Computed properties of Zr3MoN6 (Cmc21)

This crystal was derived from Zr3WN6 (Cmc21) by replacing W by Mo.

Structure relaxed by HSE06 in the program VASP. Relaxed separately: r2SCAN (VASP) and the machine-learned potential PET-OMat-S.

Computing times, on virtual CPUs of a shared Intel Xeon server
Method | k-points | One run
HSE06 (VASP) | 2×2×3 | 11 min on 16 CPUs
r2SCAN (VASP) | 3×3×4 | 5.1 min on 2 CPUs
SCAN+rVV10 (VASP) | 3×3×4 | 4.9 min on 2 CPUs
PET-OMat-S | n/a | under 1 s on 1 CPU
One run is the wall time to compute the 20-atom cell from scratch, at fixed geometry with those k-points, plus any analysis of its bands, orbitals and charges, which differs between methods. Semilocal runs correct the energies, forces and stresses of HSE06 (VASP) for a coarse k-mesh, and a single run's time leaves them out.

The HSE06 k-mesh is coarse, which can put its gap about 0.1 eV off.

The crystal is orthorhombic (Cmc21). Its primitive cell in extended XYZ format, in Å:
20
Lattice="4.2726 -5.442 0 4.2726 5.442 0 0 0 5.2892" pbc="T T T"
N 4.273 -2.312 3.874
N 4.273 2.312 1.23
N 4.273 -0.472 1.187
N 4.273 0.472 3.832
N 1.382 0.197 4.119
N 7.164 -0.197 1.475
N 7.164 0.197 4.119
N 1.382 -0.197 1.475
N 5.659 -2.932 1.349
N 2.886 2.932 3.994
N 2.886 -2.932 1.349
N 5.659 2.932 3.994
Zr 4.273 -4.404 2.651
Zr 4.273 4.404 0.007
Zr 5.937 -1.042 2.93
Zr 2.608 1.042 0.286
Zr 2.608 -1.042 2.93
Zr 5.937 1.042 0.286
Mo 4.273 -2.187 0.45
Mo 4.273 2.187 3.095

Zr has 7 N at 2.08 to 2.48 Å; Mo has 4 N at 1.81 to 1.87 Å.

Property | HSE06 | r2SCAN | PET-OMat-S
Band gap (eV) | 2.53 | 1.84 | n/a
Formation energy (eV/atom) | −1.289 | −1.434 | −1.251
Volume per atom (Å³) | 12.30 | 12.44 | 12.55
Bulk modulus (GPa) | n/a | n/a | 171
Harmonic-mean electron mass (m_e) | n/a | 0.970 | n/a

In HSE06 the gap is indirect.

At 0 K, PET-OMat-S finds no imaginary vibration in a supercell of 40 atoms.